Relaxed structures: BiCl

One point defect at a time was put into BiCl: Cl vacancy (site 2 of 2); Bi vacancy (3-fold site); Bi vacancy (5-fold site). The perfect cell has 24 atoms. Its lattice was held, and the atoms relaxed.

BiCl (C2/m), relaxed in rVV10:
{"group": "C2/m", "cell": {"a": 12.59, "b": 4.253, "c": 10.074, "beta": 109.6}, "sites": [["Bi", "4i", 0.16, 0, 0.9878], ["Bi", "4i", 0.216, 0, 0.3112], ["Cl", "4i", 0.0594, 0.5, 0.2665], ["Cl", "4i", 0.1287, 0, 0.6304]]}

A neutral Cl vacancy (site 2 of 2) in BiCl (C2/m), 24-atom cell, relaxed in r2SCAN+D3(BJ):
23
Lattice="-6.3887 -6.2487 0.2916 -6.3887 6.2487 0.2916 2.8807 0 -9.5722" pbc="T T T"
Bi -5.729 -2.084 -9.157
Bi -5.729 2.084 -9.157
Bi 0.733 0 -9.128
Cl -3.477 0 -6.901
Cl -3.367 -4.226 -6.575
Cl -3.367 4.226 -6.575
Bi -1.536 -1.921 -6.516
Bi -1.536 1.921 -6.516
Bi -7.934 0 -6.068
Cl -6.21 -2.223 -5.732
Cl -6.21 2.223 -5.732
Cl -3.465 -1.755 -3.355
Cl -3.465 1.755 -3.355
Cl -10.311 0 -3.027
Bi -1.521 0 -2.775
Bi -8.457 -2.07 -2.623
Bi -8.457 2.07 -2.623
Cl -6.664 0 -2.313
Cl -6.412 -3.833 -2.176
Cl -6.412 3.833 -2.176
Bi -4.321 -2.03 0.055
Bi -4.321 2.03 0.055
Bi -10.764 0 0.469

A neutral Cl vacancy (site 2 of 2) in BiCl (C2/m), 24-atom cell, relaxed in rVV10:
23
Lattice="-6.2868 -6.38 0.3261 -6.2868 6.38 0.3261 2.8828 0 -9.6527" pbc="T T T"
Bi -5.554 -2.136 -9.168
Bi -5.554 2.136 -9.168
Bi 0.796 0 -9.112
Cl -3.46 0 -6.896
Cl -3.382 -4.318 -6.581
Cl -3.382 4.318 -6.581
Bi -1.494 -1.959 -6.543
Bi -1.494 1.959 -6.543
Bi -7.818 0 -6.064
Cl -6.073 -2.25 -5.715
Cl -6.073 2.25 -5.715
Cl -3.376 -1.776 -3.373
Cl -3.376 1.776 -3.373
Cl -10.174 0 -3.019
Bi -1.379 0 -2.788
Bi -8.303 -2.118 -2.61
Bi -8.303 2.118 -2.61
Cl -6.481 0 -2.333
Cl -6.196 -3.897 -2.206
Cl -6.196 3.897 -2.206
Bi -4.294 -2.067 0.054
Bi -4.294 2.067 0.054
Bi -10.626 0 0.499

A neutral Bi vacancy (3-fold site) in BiCl (C2/m), 24-atom cell, relaxed in r2SCAN+D3(BJ):
23
Lattice="-6.3887 -6.2487 0.2916 -6.3887 6.2487 0.2916 2.8807 0 -9.5722" pbc="T T T"
Bi 0.798 0 -9.2
Bi -5.675 -2.281 -9.059
Bi -5.675 2.281 -9.059
Cl -2.757 -4.641 -7.082
Bi -6.69 0 -7.085
Cl -2.757 4.641 -7.082
Cl -3.89 0 -6.789
Bi -1.751 -2.236 -6.383
Bi -1.751 2.236 -6.383
Cl -0.194 0 -5.831
Cl -5.944 -2.743 -5.656
Cl -5.944 2.743 -5.656
Cl -3.712 -1.798 -3.184
Cl -3.712 1.798 -3.184
Bi -1.752 0 -2.679
Bi -8.648 -2.049 -2.515
Cl -10.504 0 -2.541
Bi -8.648 2.049 -2.515
Cl -6.822 0 -2.345
Cl -6.613 -3.857 -2.179
Cl -6.613 3.857 -2.179
Bi -4.406 -1.992 0.173
Bi -4.406 1.992 0.173

A neutral Bi vacancy (3-fold site) in BiCl (C2/m), 24-atom cell, relaxed in rVV10:
23
Lattice="-6.2868 -6.38 0.3261 -6.2868 6.38 0.3261 2.8828 0 -9.6527" pbc="T T T"
Bi 0.894 0 -9.196
Bi -5.543 -2.299 -9.084
Bi -5.543 2.299 -9.084
Cl -2.8 -4.746 -7.054
Cl -2.8 4.746 -7.054
Bi -6.644 0 -7.048
Cl -3.785 0 -6.774
Bi -1.747 -2.272 -6.42
Bi -1.747 2.272 -6.42
Cl -0.177 0 -5.847
Cl -5.801 -2.774 -5.653
Cl -5.801 2.774 -5.653
Cl -3.569 -1.776 -3.224
Cl -3.569 1.776 -3.224
Cl -10.385 0 -2.575
Bi -1.541 0 -2.639
Bi -8.506 -2.093 -2.52
Cl -6.656 0 -2.459
Bi -8.506 2.093 -2.52
Cl -6.389 -3.876 -2.148
Cl -6.389 3.876 -2.148
Bi -4.382 -2.007 0.155
Bi -4.382 2.007 0.155

A neutral Bi vacancy (5-fold site) in BiCl (C2/m), 24-atom cell, relaxed in r2SCAN+D3(BJ):
23
Lattice="-6.3887 -6.2487 0.2916 -6.3887 6.2487 0.2916 2.8807 0 -9.5722" pbc="T T T"
Bi 0.996 0 -9.387
Bi -5.599 -1.969 -9.088
Bi -5.599 1.969 -9.088
Cl -3.416 -3.873 -6.87
Cl -3.416 3.873 -6.87
Cl -3.22 0 -6.73
Bi -1.462 -2.092 -6.513
Cl 0.538 0 -6.519
Bi -1.462 2.092 -6.513
Bi -8.185 0 -6.248
Cl -6.308 -1.817 -5.707
Cl -6.308 1.817 -5.707
Cl -3.904 -2.647 -3.289
Cl -3.904 2.647 -3.289
Cl -9.776 0 -3.125
Bi -8.186 -2.227 -2.516
Bi -8.186 2.227 -2.516
Cl -6.35 0 -1.937
Cl -7.004 -4.556 -1.661
Cl -7.004 4.556 -1.661
Bi -4.191 -2.089 -0.009
Bi -4.191 2.089 -0.009
Bi -10.769 0 0.249

A neutral Bi vacancy (5-fold site) in BiCl (C2/m), 24-atom cell, relaxed in rVV10:
23
Lattice="-6.2868 -6.38 0.3261 -6.2868 6.38 0.3261 2.8828 0 -9.6527" pbc="T T T"
Bi 1.034 0 -9.493
Bi -5.406 -2.014 -9.098
Bi -5.406 2.014 -9.098
Cl -3.433 -3.965 -6.886
Cl -3.433 3.965 -6.886
Cl -3.234 0 -6.724
Bi -1.447 -2.134 -6.536
Cl 0.552 0 -6.546
Bi -1.447 2.134 -6.536
Bi -8.096 0 -6.253
Cl -6.2 -1.863 -5.677
Cl -6.2 1.863 -5.677
Cl -3.832 -2.731 -3.298
Cl -3.832 2.731 -3.298
Cl -9.551 0 -3.129
Bi -7.958 -2.262 -2.491
Bi -7.958 2.262 -2.491
Cl -6.08 0 -1.933
Cl -6.802 -4.679 -1.663
Cl -6.802 4.679 -1.663
Bi -4.165 -2.15 -0.016
Bi -4.165 2.15 -0.016
Bi -10.619 0 0.278
